Relaxed structures: CuInSe2

One point defect at a time was put into CuInSe2: Se vacancy; Cu interstitial; O interstitial. The perfect cell has 32 atoms. Its lattice was held, and the atoms relaxed.

CuInSe2 (P-4m2), relaxed in r2SCAN+D4:
{"group": "P-4m2", "cell": {"a": 4.108, "c": 5.756}, "sites": [["Cu", "1a", 0, 0, 0], ["In", "1c", 0.5, 0.5, 0.5], ["Se", "2g", 0, 0.5, 0.7798]]}

A neutral Se vacancy in CuInSe2 (P-4m2), 32-atom cell, relaxed in r2SCAN:
{"group": "Fmm2", "cell": {"a": 16.498, "b": 16.498, "c": 11.561}, "sites": [["Cu", "8c", 0, 0.125, 0.6253], ["Cu", "8c", 0, 0.152, 0.1583], ["Cu", "16e", 0.2494, 0.1216, 0.6179], ["In", "8d", 0.0921, 0, 0.8793], ["In", "8d", 0.1309, 0, 0.3797], ["In", "16e", 0.1266, 0.246, 0.871], ["Se", "4a", 0, 0, 0.5125], ["Se", "8b", 0.25, 0.25, 0.014], ["Se", "8c", 0, 0.2499, 0.0091], ["Se", "8d", 0.2354, 0, 0.0051], ["Se", "16e", 0.1259, 0.122, 0.7318], ["Se", "16e", 0.128, 0.1249, 0.2368]]}

A neutral Se vacancy in CuInSe2 (P-4m2), 32-atom cell, relaxed in PBE:
{"group": "Fmm2", "cell": {"a": 16.696, "b": 16.696, "c": 11.676}, "sites": [["Cu", "8c", 0, 0.1244, 0.6267], ["Cu", "8c", 0, 0.1522, 0.1587], ["Cu", "16e", 0.2498, 0.122, 0.6173], ["In", "8d", 0.0929, 0, 0.8783], ["In", "8d", 0.1302, 0, 0.3795], ["In", "16e", 0.1262, 0.246, 0.8713], ["Se", "4a", 0, 0, 0.5142], ["Se", "8b", 0.25, 0.25, 0.0144], ["Se", "8c", 0, 0.2494, 0.5108], ["Se", "8d", 0.2364, 0, 0.0065], ["Se", "16e", 0.1262, 0.1225, 0.7305], ["Se", "16e", 0.1279, 0.1251, 0.236]]}

A neutral Se vacancy in CuInSe2 (P-4m2), 32-atom cell, relaxed in r2SCAN+D4:
{"group": "Fmm2", "cell": {"a": 16.431, "b": 16.431, "c": 11.513}, "sites": [["Cu", "8c", 0, 0.1252, 0.625], ["Cu", "8c", 0, 0.151, 0.1571], ["Cu", "16e", 0.249, 0.1216, 0.6181], ["In", "8d", 0.0917, 0, 0.8812], ["In", "8d", 0.1309, 0, 0.3797], ["In", "16e", 0.1267, 0.246, 0.8707], ["Se", "4a", 0, 0, 0.5125], ["Se", "8b", 0.25, 0.25, 0.0142], ["Se", "8c", 0, 0.2498, 0.0089], ["Se", "8d", 0.2353, 0, 0.0052], ["Se", "16e", 0.1257, 0.1214, 0.7322], ["Se", "16e", 0.1281, 0.1247, 0.2363]]}

A neutral Cu interstitial in CuInSe2 (P-4m2), 32-atom cell, relaxed in r2SCAN:
{"group": "I-42m", "cell": {"a": 11.666, "c": 11.561}, "sites": [["Cu", "2a", 0, 0, 0], ["Cu", "4d", 0, 0.5, 0.25], ["Cu", "4e", 0, 0, 0.2328], ["Cu", "8i", 0.245, 0.245, 0.7546], ["In", "8f", 0, 0.2614, 0], ["In", "8g", 0, 0.245, 0.5], ["Se", "8i", 0.122, 0.122, 0.6438], ["Se", "8i", 0.1287, 0.1287, 0.1345], ["Se", "16j", 0.1211, 0.3717, 0.3585]]}

A neutral Cu interstitial in CuInSe2 (P-4m2), 32-atom cell, relaxed in PBE:
{"group": "I-42m", "cell": {"a": 11.806, "c": 11.676}, "sites": [["Cu", "2a", 0, 0, 0], ["Cu", "4d", 0, 0.5, 0.25], ["Cu", "4e", 0, 0, 0.2331], ["Cu", "8i", 0.2443, 0.2443, 0.7555], ["In", "8f", 0, 0.2602, 0], ["In", "8g", 0, 0.2453, 0.5], ["Se", "8i", 0.122, 0.122, 0.6448], ["Se", "8i", 0.1286, 0.1286, 0.1362], ["Se", "16j", 0.1214, 0.3722, 0.3575]]}

A neutral Cu interstitial in CuInSe2 (P-4m2), 32-atom cell, relaxed in r2SCAN+D4:
{"group": "I-42m", "cell": {"a": 11.619, "c": 11.513}, "sites": [["Cu", "2a", 0, 0, 0], ["Cu", "4d", 0, 0.5, 0.25], ["Cu", "4e", 0, 0, 0.2324], ["Cu", "8i", 0.2451, 0.2451, 0.7545], ["In", "8f", 0, 0.2615, 0], ["In", "8g", 0, 0.2448, 0.5], ["Se", "8i", 0.1218, 0.1218, 0.6442], ["Se", "8i", 0.129, 0.129, 0.1347], ["Se", "16j", 0.121, 0.3716, 0.3583]]}

A neutral O interstitial in CuInSe2 (P-4m2), 32-atom cell, relaxed in r2SCAN:
33
Lattice="8.2492 0 5.7803 0 8.2492 5.7803 0 -8.2492 5.7803" pbc="T T T"
In 1.895 2.018 3.199
Se 2.066 -4.152 4.45
Se 6.193 -0.055 4.537
Se 2.014 -0.133 4.627
Se 2.014 4.169 4.627
Cu 0.03 -4.178 5.758
Cu 4.128 -0.083 5.811
Cu 4.128 4.119 5.811
Se 4.154 2.018 7.024
Se 0.12 -6.231 7.061
Se 4.118 -2.155 7.058
O 3.901 -6.231 8.468
In 2.091 2.018 8.641
In 6.234 2.018 8.595
In 6.134 -6.231 8.733
In 2.036 -2.139 8.654
In 6.184 -2.141 8.661
In 2.036 6.175 8.654
In 6.184 6.176 8.661
Se 2.066 -0.061 10.23
Se 6.224 -0.05 10.216
Se 6.224 4.085 10.216
Se 6.193 -4.159 10.318
Cu 4.152 -0.084 11.457
Cu 0.03 -0.036 11.538
Cu 4.152 4.119 11.457
Cu 8.185 -0.039 11.636
Cu 8.185 4.074 11.636
Se 4.423 2.018 12.438
Se 4.118 -2.059 12.838
Se 8.227 -2.133 12.83
Se 8.227 6.169 12.83
Se 8.242 2.018 12.886

A neutral O interstitial in CuInSe2 (P-4m2), 32-atom cell, relaxed in PBE:
33
Lattice="8.3481 0 5.8382 0 8.3481 5.8382 0 -8.3481 5.8382" pbc="T T T"
In 2.06 -2.101 2.909
In 1.908 2.042 3.218
Se 2.09 -4.204 4.512
Se 6.264 -0.057 4.594
Se 2.043 -0.127 4.682
Se 2.043 4.211 4.682
Cu 0.027 -4.224 5.818
Cu 4.179 -0.083 5.875
Cu 4.179 4.167 5.875
Se 0.103 -6.306 7.117
Se 4.163 -2.18 7.115
Se 4.202 2.042 7.089
O 3.935 -6.306 8.529
In 2.06 -2.163 8.747
In 6.254 -2.165 8.745
In 2.113 2.042 8.729
In 6.302 2.042 8.692
In 6.254 6.249 8.745
In 6.213 -6.306 8.824
Se 6.305 -0.054 10.333
Se 6.305 4.138 10.333
Se 6.264 -4.207 10.433
Se 2.09 -0.06 10.351
Cu 4.205 -0.085 11.561
Cu 4.205 4.169 11.561
Cu 0.027 -0.04 11.656
Cu 8.296 -0.04 11.752
Cu 8.296 4.124 11.752
Se 4.494 2.042 12.552
Se 8.326 -2.156 12.95
Se 8.326 6.24 12.95
Se 4.163 -2.084 12.953
Se 8.342 2.042 13.003

A neutral O interstitial in CuInSe2 (P-4m2), 32-atom cell, relaxed in r2SCAN+D4:
33
Lattice="8.2157 0 5.7565 0 8.2157 5.7565 0 -8.2157 5.7565" pbc="T T T"
In 1.882 2.01 3.19
Se 2.058 -4.134 4.431
Se 6.169 -0.054 4.521
Se 2.004 -0.135 4.612
Se 2.004 4.154 4.612
Cu 0.032 -4.162 5.733
Cu 4.112 -0.084 5.785
Cu 4.112 4.103 5.785
Se 0.124 -6.206 7.027
Se 4.102 -2.146 7.027
Se 4.139 2.01 6.99
O 3.885 -6.206 8.443
In 2.027 -2.133 8.616
In 6.158 -2.133 8.627
In 2.087 2.01 8.605
In 6.211 2.01 8.555
In 2.027 6.152 8.616
In 6.158 6.152 8.627
In 6.114 -6.206 8.695
Se 2.058 -0.062 10.188
Se 6.198 -0.047 10.174
Se 6.198 4.066 10.174
Se 6.169 -4.142 10.278
Cu 4.133 -0.085 11.41
Cu 4.133 4.104 11.41
Cu 0.032 -0.035 11.489
Cu 8.148 -0.039 11.589
Cu 8.148 4.058 11.589
Se 4.402 2.01 12.389
Se 4.102 -2.05 12.783
Se 8.192 -2.126 12.774
Se 8.211 2.01 12.831
Se 8.192 6.145 12.774
